Relaxed structures: Pb2ZrTiO6

Films of Pb2ZrTiO6 with (010) faces were cut to different thicknesses. Each has the bulk's composition, and bare surfaces. Indices refer to the conventional cell of the ordered crystal (Amm2). On the tetragonal axes of the simpler crystal in which Ti and Zr aren't told apart, (010) is of the type {100}. The in-plane lattice was held at the bulk's, and all atoms relaxed.

The (010) surface of Pb2ZrTiO6 (Amm2), 4.0 Å film, relaxed in PBEsol:
10
Lattice="8.3916 0 0 0 4.0155 0 0 0 16.8443" pbc="T T F"
Pb 2.833 0 6.618
O 4.06 2.008 6.614
O 0.032 0 8.422
O 4.155 0 8.422
Zr 0.016 2.008 8.422
O 1.976 2.008 8.422
Ti 4.615 2.008 8.422
O 6.386 2.008 8.422
Pb 2.833 0 10.226
O 4.06 2.008 10.231

The (010) surface of Pb2ZrTiO6 (Amm2), 8.0 Å film, relaxed in PBEsol:
20
Lattice="8.3916 0 0 0 4.0155 0 0 0 20.8439" pbc="T T F"
Pb 2.783 0 6.62
O 4.103 2.008 6.565
O 0.201 0 8.084
Ti 4.575 2.008 8.318
O 4.156 0 8.443
O 6.352 2.008 8.404
Zr 0.053 2.008 8.542
O 2.139 2.008 8.46
Pb 2.42 0 10.046
O 4.185 2.008 10.35
O 8.381 2.008 10.494
Pb 6.616 0 10.798
Zr 4.249 2.008 12.302
O 8.352 0 12.401
O 2.156 2.008 12.44
O 6.335 2.008 12.384
Ti 0.379 2.008 12.526
O 4.397 0 12.76
Pb 6.979 0 14.224
O 8.299 2.008 14.279

The (010) surface of Pb2ZrTiO6 (Amm2), 12.0 Å film, relaxed in PBEsol:
30
Lattice="8.3916 0 0 0 4.0155 0 0 0 24.8435" pbc="T T F"
O 4.219 2.008 6.616
Pb 2.856 0 6.665
O 0.049 0 8.068
O 2.13 2.008 8.306
Ti 4.59 2.008 8.385
O 4.206 0 8.508
Zr 0.13 2.008 8.49
O 6.366 2.008 8.614
Pb 2.586 0 10.243
O 4.074 2.008 10.362
O 0.017 2.008 10.479
Pb 6.691 0 10.569
O 4.061 0 12.422
O 8.329 0 12.422
Ti 0.303 2.008 12.422
O 2.051 2.008 12.422
Zr 4.353 2.008 12.422
O 6.366 2.008 12.422
Pb 6.691 0 14.274
O 0.017 2.008 14.365
O 4.074 2.008 14.482
Pb 2.586 0 14.6
O 6.366 2.008 16.229
O 4.206 0 16.335
Zr 0.13 2.008 16.353
O 2.13 2.008 16.538
Ti 4.59 2.008 16.459
O 0.049 0 16.776
Pb 2.856 0 18.179
O 4.219 2.008 18.228

The (010) surface of Pb2ZrTiO6 (Amm2), 16.0 Å film, relaxed in PBEsol:
40
Lattice="8.3916 0 0 0 4.0155 0 0 0 28.8431" pbc="T T F"
O 4.24 2.008 6.61
Pb 2.862 0 6.659
O 0.09 0 8.058
O 2.146 2.008 8.295
Ti 4.603 2.008 8.374
O 4.206 0 8.507
Zr 0.132 2.008 8.493
O 6.378 2.008 8.604
Pb 2.553 0 10.194
O 4.048 2.008 10.362
O 0.087 2.008 10.477
Pb 6.739 0 10.614
O 6.37 2.008 12.29
O 8.362 0 12.418
Zr 4.378 2.008 12.374
O 4.055 0 12.495
Ti 0.309 2.008 12.459
O 2.069 2.008 12.521
Pb 6.787 0 14.342
O 8.302 2.008 14.338
Pb 2.591 0 14.501
O 4.106 2.008 14.505
O 8.251 0 16.348
O 6.265 2.008 16.322
O 4.166 0 16.426
Ti 4.505 2.008 16.384
Zr 0.182 2.008 16.469
O 2.174 2.008 16.554
Pb 2.543 0 18.229
O 4.283 2.008 18.367
O 8.243 2.008 18.481
Pb 6.749 0 18.649
O 2.182 2.008 20.24
O 0.01 0 20.336
Zr 4.328 2.008 20.351
Ti 0.407 2.008 20.469
O 6.342 2.008 20.548
O 4.286 0 20.785
Pb 7.057 0 22.184
O 0.044 2.008 22.233
